Relaxed structures: Ba2Sb

In Ba2Sb, a fraction x of the Sb atoms was replaced by P. Every composition used one cell of 12 atoms with 4 of these sites, and the atoms and the lattice relaxed.

Ba2Sb (I4/mmm), relaxed in r2SCAN+SOC (our DFT code):
{"group": "I4/mmm", "cell": {"a": 5.234, "c": 19.029}, "sites": [["Ba", "4c", 0, 0.5, 0], ["Ba", "4e", 0, 0, 0.1804], ["Sb", "4e", 0, 0, 0.3664]]}

Ba2Sb (I4/mmm), relaxed in rev-vdW-DF2 (CP2K):
{"group": "I4/mmm", "cell": {"a": 5.279, "c": 18.963}, "sites": [["Ba", "4c", 0, 0.5, 0], ["Ba", "4e", 0, 0, 0.1798], ["Sb", "4e", 0, 0, 0.366]]}

Ba8Sb3P (Amm2), relaxed in PBEsol (our DFT code):
{"group": "Amm2", "cell": {"a": 7.146, "b": 7.137, "c": 18.427}, "sites": [["Ba", "2a", 0, 0, 0.1797], ["Ba", "2a", 0, 0, 0.8088], ["Ba", "2b", 0.5, 0, 0.3221], ["Ba", "2b", 0.5, 0, 0.6801], ["Ba", "8f", 0.244, 0.2471, 0.5036], ["P", "2a", 0, 0, 0.6271], ["Sb", "2a", 0, 0, 0.3654], ["Sb", "2b", 0.5, 0, 0.1352], ["Sb", "2b", 0.5, 0, 0.8675]]}

Ba8Sb3P (Amm2), relaxed in r2SCAN+SOC (our DFT code):
{"group": "Amm2", "cell": {"a": 7.32, "b": 7.312, "c": 18.678}, "sites": [["Ba", "2a", 0, 0, 0.1794], ["Ba", "2a", 0, 0, 0.8096], ["Ba", "2b", 0.5, 0, 0.3226], ["Ba", "2b", 0.5, 0, 0.6795], ["Ba", "8f", 0.2443, 0.2475, 0.5034], ["P", "2a", 0, 0, 0.6279], ["Sb", "2a", 0, 0, 0.365], ["Sb", "2b", 0.5, 0, 0.1358], ["Sb", "2b", 0.5, 0, 0.8666]]}

Ba8Sb3P (Amm2), relaxed in HSE06 (our DFT code):
{"group": "Amm2", "cell": {"a": 7.326, "b": 7.319, "c": 18.627}, "sites": [["Ba", "2a", 0, 0, 0.1797], ["Ba", "2a", 0, 0, 0.8098], ["Ba", "2b", 0.5, 0, 0.3223], ["Ba", "2b", 0.5, 0, 0.6798], ["Ba", "8f", 0.2445, 0.2473, 0.5034], ["P", "2a", 0, 0, 0.6273], ["Sb", "2a", 0, 0, 0.3654], ["Sb", "2b", 0.5, 0, 0.1352], ["Sb", "2b", 0.5, 0, 0.8669]]}

Ba4SbP (Cmcm), unstable to distortion according to a learned potential, relaxed in PBEsol (our DFT code):
{"group": "Cmcm", "cell": {"a": 7.018, "b": 18.081, "c": 7.083}, "sites": [["Ba", "4c", 0, 0.0736, 0.75], ["Ba", "4c", 0, 0.4403, 0.75], ["Ba", "8d", 0.25, 0.25, 0], ["P", "4c", 0, 0.3775, 0.25], ["Sb", "4c", 0, 0.1133, 0.25]]}

Ba4SbP (Cmcm), unstable to distortion according to a learned potential, relaxed in r2SCAN+SOC (our DFT code):
{"group": "Cmcm", "cell": {"a": 7.193, "b": 18.336, "c": 7.252}, "sites": [["Ba", "4c", 0, 0.0737, 0.75], ["Ba", "4c", 0, 0.4394, 0.75], ["Ba", "8d", 0.25, 0.25, 0], ["P", "4c", 0, 0.3788, 0.25], ["Sb", "4c", 0, 0.113, 0.25]]}

Ba4SbP (Cmcm), unstable to distortion according to a learned potential, relaxed in HSE06 (our DFT code):
{"group": "Cmcm", "cell": {"a": 7.204, "b": 18.284, "c": 7.26}, "sites": [["Ba", "4c", 0, 0.0734, 0.75], ["Ba", "4c", 0, 0.4394, 0.75], ["Ba", "8d", 0.25, 0.25, 0], ["P", "4c", 0, 0.3785, 0.25], ["Sb", "4c", 0, 0.1135, 0.25]]}

Ba4SbP (Cmcm), unstable to distortion according to a learned potential, relaxed in rev-vdW-DF2 (CP2K):
{"group": "Cmcm", "cell": {"a": 7.257, "b": 18.282, "c": 7.311}, "sites": [["Ba", "4c", 0, 0.0744, 0.75], ["Ba", "4c", 0, 0.4393, 0.75], ["Ba", "8d", 0.25, 0.25, 0], ["P", "4c", 0, 0.3788, 0.25], ["Sb", "4c", 0, 0.1125, 0.25]]}

Ba8SbP3 (Amm2), unstable to distortion according to a learned potential, relaxed in PBEsol (our DFT code):
{"group": "Amm2", "cell": {"a": 6.944, "b": 6.931, "c": 17.73}, "sites": [["Ba", "2a", 0, 0, 0.1872], ["Ba", "2a", 0, 0, 0.8243], ["Ba", "2b", 0.5, 0, 0.3113], ["Ba", "2b", 0.5, 0, 0.6871], ["Ba", "8f", 0.256, 0.2479, 0.9964], ["P", "2a", 0, 0, 0.3703], ["P", "2b", 0.5, 0, 0.1297], ["P", "2b", 0.5, 0, 0.8686], ["Sb", "2a", 0, 0, 0.6355]]}

Ba8SbP3 (Amm2), unstable to distortion according to a learned potential, relaxed in r2SCAN+SOC (our DFT code):
{"group": "Amm2", "cell": {"a": 7.115, "b": 7.104, "c": 17.983}, "sites": [["Ba", "2a", 0, 0, 0.1862], ["Ba", "2a", 0, 0, 0.8247], ["Ba", "2b", 0.5, 0, 0.3119], ["Ba", "2b", 0.5, 0, 0.6865], ["Ba", "8f", 0.2557, 0.2485, 0.9966], ["P", "2a", 0, 0, 0.3692], ["P", "2b", 0.5, 0, 0.1307], ["P", "2b", 0.5, 0, 0.8681], ["Sb", "2a", 0, 0, 0.6363]]}

Ba8SbP3 (Amm2), unstable to distortion according to a learned potential, relaxed in HSE06 (our DFT code):
{"group": "Amm2", "cell": {"a": 7.128, "b": 7.119, "c": 17.927}, "sites": [["Ba", "2a", 0, 0, 0.1757], ["Ba", "2a", 0, 0, 0.8139], ["Ba", "2b", 0.5, 0, 0.3135], ["Ba", "2b", 0.5, 0, 0.6882], ["Ba", "8f", 0.2556, 0.2483, 0.0033], ["P", "2a", 0, 0, 0.6305], ["P", "2b", 0.5, 0, 0.1314], ["P", "2b", 0.5, 0, 0.8695], ["Sb", "2a", 0, 0, 0.3641]]}

Ba2P (I4/mmm), relaxed in r2SCAN (our DFT code):
{"group": "I4/mmm", "cell": {"a": 4.934, "c": 17.674}, "sites": [["Ba", "4c", 0, 0.5, 0], ["Ba", "4e", 0, 0, 0.1848], ["P", "4e", 0, 0, 0.3676]]}

Ba2P (I4/mmm), relaxed in r2SCAN+SOC (our DFT code):
{"group": "I4/mmm", "cell": {"a": 4.935, "c": 17.664}, "sites": [["Ba", "4c", 0, 0.5, 0], ["Ba", "4e", 0, 0, 0.1849], ["P", "4e", 0, 0, 0.3676]]}
